Relaxed structures: SnSe

Shear strain was applied to SnSe between [100] and [001]. The strain is the decrease of the right angle between them, in hundredths of a radian. Only the atoms relaxed in the strained cells.

SnSe (Pnma), +2.25% shear strain between [100] and [001], relaxed in r2SCAN+rVV10 (VASP):
{"group": "P2_1/m", "cell": {"a": 4.569, "b": 4.13, "c": 11.6, "beta": 91.29}, "sites": [["Se", "2e", 0.0144, 0.25, 0.8529], ["Se", "2e", 0.4905, 0.25, 0.3533], ["Sn", "2e", 0.1087, 0.25, 0.6189], ["Sn", "2e", 0.3843, 0.25, 0.1189]]}

SnSe (Pnma), +2.25% shear strain between [100] and [001], relaxed in rev-vdW-DF2 (VASP):
{"group": "P2_1/m", "cell": {"a": 4.438, "b": 4.208, "c": 11.716, "beta": 91.29}, "sites": [["Se", "2e", 0.0265, 0.25, 0.856], ["Se", "2e", 0.4799, 0.25, 0.3568], ["Sn", "2e", 0.0954, 0.25, 0.6208], ["Sn", "2e", 0.3961, 0.25, 0.1214]]}

SnSe (Pnma), +4.5% shear strain between [100] and [001], relaxed in r2SCAN+rVV10 (VASP):
{"group": "P2_1/m", "cell": {"a": 4.569, "b": 4.13, "c": 11.602, "beta": 92.58}, "sites": [["Se", "2e", 0.0169, 0.25, 0.8529], ["Se", "2e", 0.4934, 0.25, 0.3536], ["Sn", "2e", 0.1043, 0.25, 0.6191], ["Sn", "2e", 0.3808, 0.25, 0.1191]]}

SnSe (Pnma), +4.5% shear strain between [100] and [001], relaxed in rev-vdW-DF2 (VASP):
{"group": "P2_1/m", "cell": {"a": 4.439, "b": 4.208, "c": 11.718, "beta": 92.58}, "sites": [["Se", "2e", 0.0311, 0.25, 0.8559], ["Se", "2e", 0.4819, 0.25, 0.3576], ["Sn", "2e", 0.0917, 0.25, 0.6208], ["Sn", "2e", 0.3908, 0.25, 0.1221]]}

SnSe (Pnma), +6.75% shear strain between [100] and [001], relaxed in r2SCAN+rVV10 (VASP):
{"group": "P2_1/m", "cell": {"a": 4.571, "b": 4.13, "c": 11.606, "beta": 93.87}, "sites": [["Se", "2e", 0.0188, 0.25, 0.8532], ["Se", "2e", 0.497, 0.25, 0.354], ["Sn", "2e", 0.0985, 0.25, 0.6196], ["Sn", "2e", 0.3783, 0.25, 0.1194]]}

SnSe (Pnma), +6.75% shear strain between [100] and [001], relaxed in rev-vdW-DF2 (VASP):
{"group": "P2_1/m", "cell": {"a": 4.44, "b": 4.208, "c": 11.722, "beta": 93.87}, "sites": [["Se", "2e", 0.036, 0.25, 0.8559], ["Se", "2e", 0.484, 0.25, 0.3586], ["Sn", "2e", 0.0874, 0.25, 0.6209], ["Sn", "2e", 0.3865, 0.25, 0.1229]]}
